Crystal record: In3Sc2N5 (R-3m)

In3Sc2N5 was modelled from Lu3Sc2N5 (R-3m; itself made from LuN by substitution) by replacing Lu by In.

Method
Structure relaxed by PBE in the program VASP. Also run on that structure: r2SCAN+rVV10 (VASP). Relaxed separately: the machine-learned potential PET-OMAD-S+D3(BJ).

Computing times, on virtual CPUs of a shared server
Method | k-points | One run
PBE (VASP) | 8×8×8 | 3.2 min on 2 CPUs
r2SCAN+rVV10 (VASP) | 8×8×8 | 9.1 min on 4 CPUs
PET-OMAD-S+D3(BJ) | n/a | under 1 s on 1 CPU
One run is the wall time to compute the 10-atom cell from scratch, at fixed geometry with those k-points, plus any analysis of its bands, orbitals and charges, which differs between methods.

Properties
Property | Method and value
Band gap (eV) | PBE gives 1.28, r2SCAN+rVV10 gives 1.72
Formation energy (eV/atom) | PBE gives −0.556, PET-OMAD-S+D3(BJ) gives −0.841
Volume per atom (Å³) | PBE gives 12.43, PET-OMAD-S+D3(BJ) gives 11.70
Bulk modulus (GPa) | PET-OMAD-S+D3(BJ) gives 192
Harmonic-mean electron mass (m_e) | PBE gives 0.170, r2SCAN+rVV10 gives 0.191
Harmonic-mean hole mass (m_e) | PBE gives 0.42, r2SCAN+rVV10 gives 0.43

In PBE the gap is indirect; the valence edge is mainly N p; the conduction edge is mainly In s and N s.

Stability
At 0 K, local-orbital PBEsol in the program SIESTA finds no imaginary vibration at the zone centre.

Structure
The crystal is trigonal (R-3m). Its primitive cell in extended XYZ format, in Å:
10
Lattice="3.2938 0 0 -1.6469 -2.8525 0 0 1.9017 -13.2318" pbc="T T T"
N 0 0 0
N 0 -1.902 -2.75
N 1.647 -0.951 -5.234
N 0 0 -7.998
N 1.647 0.951 -10.482
Sc 0 0 -3.993
Sc 1.647 -0.951 -9.239
In 0 0 -11.862
In 1.647 -0.951 -1.37
In 1.647 0.951 -6.616

Sc has 6 N at 2.27 Å; In has 6 N at 2.34 to 2.35 Å.